Relaxed structures: CdTe

In CdTe, one Cd atom in 16 was replaced by Sr, Gd or Re. All runs used one cell of 32 atoms, in which the atoms and the lattice relaxed.

Sr substituting for Cd in CdTe (F-43m), 1 in 16, relaxed in PBEsol (our DFT code):
{"group": "I-43m", "cell": {"a": 13.083}, "sites": [["Cd", "6b", 0, 0, 0.5], ["Cd", "24g", 0.0002, 0.2543, 0.7457], ["Sr", "2a", 0, 0, 0], ["Te", "8c", 0.1382, 0.1382, 0.8618], ["Te", "24g", 0.1228, 0.1228, 0.3737]]}

Sr substituting for Cd in CdTe (F-43m), 1 in 16, relaxed in r2SCAN (VASP):
{"group": "I-43m", "cell": {"a": 13.235}, "sites": [["Cd", "6b", 0, 0, 0.5], ["Cd", "24g", 0.0006, 0.2544, 0.7456], ["Sr", "2a", 0, 0, 0], ["Te", "8c", 0.138, 0.138, 0.862], ["Te", "24g", 0.1227, 0.1227, 0.3736]]}

Gd substituting for Cd in CdTe (F-43m), 1 in 16, spin-polarized, relaxed in PBEsol (our DFT code):
{"group": "I-43m", "cell": {"a": 13.073}, "sites": [["Cd", "6b", 0, 0, 0.5], ["Cd", "24g", 0.0016, 0.2534, 0.2534], ["Gd", "2a", 0, 0, 0], ["Te", "8c", 0.1325, 0.1325, 0.8675], ["Te", "24g", 0.1238, 0.1238, 0.3748]]}

Re substituting for Cd in CdTe (F-43m), 1 in 16, spin-polarized, relaxed in PBEsol (our DFT code):
{"group": "I-43m", "cell": {"a": 12.939}, "sites": [["Cd", "6b", 0, 0, 0.5], ["Cd", "24g", 0.0002, 0.2479, 0.2479], ["Re", "2a", 0, 0, 0], ["Te", "8c", 0.1146, 0.1146, 0.8854], ["Te", "24g", 0.1245, 0.3738, 0.6262]]}

Re substituting for Cd in CdTe (F-43m), 1 in 16, spin-polarized, relaxed in r2SCAN (VASP):
{"group": "I-43m", "cell": {"a": 13.082}, "sites": [["Cd", "6b", 0, 0, 0.5], ["Cd", "24g", 0.0005, 0.2477, 0.2477], ["Re", "2a", 0, 0, 0], ["Te", "8c", 0.1147, 0.1147, 0.8853], ["Te", "24g", 0.1244, 0.3737, 0.6263]]}
